Relaxed structures: SiO2

In SiO2, one O atom in 18 was replaced by N, F or Cl. All runs used one cell of 27 atoms, in which the atoms and the lattice relaxed.

N substituting for O in SiO2 (P3221), 1 in 18, spin-polarized, relaxed in PBE (VASP):
27
Lattice="5.0176 0.0233 5.5296 -2.4994 4.4004 5.5395 -2.5105 -4.3731 5.5127" pbc="T T T"
Si 2.386 0.006 3.67
O 1.422 1.109 4.384
O -1.671 -0.652 4.864
Si -1.175 -2.04 5.553
O -2.268 2.577 6.224
O 0.24 -1.752 6.299
O -2.267 -2.576 6.636
O 0.244 1.837 6.652
Si 1.332 -2.262 7.391
Si -1.193 2.124 7.358
O 0.84 -3.646 8.088
O -1.673 0.748 8.079
O 3.369 0.7 8.09
N -3.706 -1.087 8.544
O 1.495 -1.111 8.531
O -1.055 3.31 8.465
Si 2.414 0.031 9.234
Si -2.627 0.061 9.211
O 1.443 1.144 9.918
O -3.485 1.231 9.942
O -1.693 -0.714 10.303
O 0.802 3.693 10.348
Si -1.203 -2.091 11.019
Si 1.315 2.318 11.043
O 0.248 -1.832 11.713
O 0.249 1.841 12.184
Si 1.306 -2.283 12.873
